Relaxed structures: KSrP

In KSrP, every P atom was replaced by Sb or Bi. Each began in the structure of KSrP, and the atoms and the lattice relaxed within its symmetry.

KSrP (F-43m), relaxed in PBEsol (VASP):
{"group": "F-43m", "cell": {"a": 7.336}, "sites": [["K", "4a", 0, 0, 0], ["P", "4c", 0.25, 0.25, 0.25], ["Sr", "4b", 0, 0, 0.5]]}

KSrP (F-43m), relaxed in vdW-DF2 (VASP):
{"group": "F-43m", "cell": {"a": 7.517}, "sites": [["K", "4a", 0, 0, 0], ["P", "4c", 0.25, 0.25, 0.25], ["Sr", "4b", 0, 0, 0.5]]}

KSrP (F-43m), relaxed in LDA (GPAW):
{"group": "F-43m", "cell": {"a": 7.235}, "sites": [["K", "4a", 0, 0, 0], ["P", "4c", 0.25, 0.25, 0.25], ["Sr", "4b", 0, 0, 0.5]]}

KSrP (F-43m), relaxed in rSCAN (GPAW):
{"group": "F-43m", "cell": {"a": 7.4}, "sites": [["K", "4a", 0, 0, 0], ["P", "4c", 0.25, 0.25, 0.25], ["Sr", "4b", 0, 0, 0.5]]}

KSrSb (F-43m), relaxed in r2SCAN (VASP):
{"group": "F-43m", "cell": {"a": 8.012}, "sites": [["K", "4a", 0, 0, 0], ["Sb", "4c", 0.25, 0.25, 0.25], ["Sr", "4b", 0, 0, 0.5]]}

KSrSb (F-43m), relaxed in PBEsol (VASP):
{"group": "F-43m", "cell": {"a": 7.927}, "sites": [["K", "4a", 0, 0, 0], ["Sb", "4c", 0.25, 0.25, 0.25], ["Sr", "4b", 0, 0, 0.5]]}

KSrSb (F-43m), relaxed in vdW-DF2 (VASP):
{"group": "F-43m", "cell": {"a": 8.14}, "sites": [["K", "4a", 0, 0, 0], ["Sb", "4c", 0.25, 0.25, 0.25], ["Sr", "4b", 0, 0, 0.5]]}

KSrSb (F-43m), relaxed in rSCAN (GPAW):
{"group": "F-43m", "cell": {"a": 8.003}, "sites": [["K", "4a", 0, 0, 0], ["Sb", "4c", 0.25, 0.25, 0.25], ["Sr", "4b", 0, 0, 0.5]]}

KSrBi (F-43m), relaxed in PBEsol (VASP):
{"group": "F-43m", "cell": {"a": 8.056}, "sites": [["Bi", "4c", 0.25, 0.25, 0.25], ["K", "4a", 0, 0, 0], ["Sr", "4b", 0, 0, 0.5]]}

KSrBi (F-43m), relaxed in vdW-DF2 (VASP):
{"group": "F-43m", "cell": {"a": 8.281}, "sites": [["Bi", "4c", 0.25, 0.25, 0.25], ["K", "4a", 0, 0, 0], ["Sr", "4b", 0, 0, 0.5]]}

KSrBi (F-43m), relaxed in LDA (GPAW):
{"group": "F-43m", "cell": {"a": 7.926}, "sites": [["Bi", "4c", 0.25, 0.25, 0.25], ["K", "4a", 0, 0, 0], ["Sr", "4b", 0, 0, 0.5]]}

KSrBi (F-43m), relaxed in rSCAN (GPAW):
{"group": "F-43m", "cell": {"a": 8.146}, "sites": [["Bi", "4c", 0.25, 0.25, 0.25], ["K", "4a", 0, 0, 0], ["Sr", "4b", 0, 0, 0.5]]}
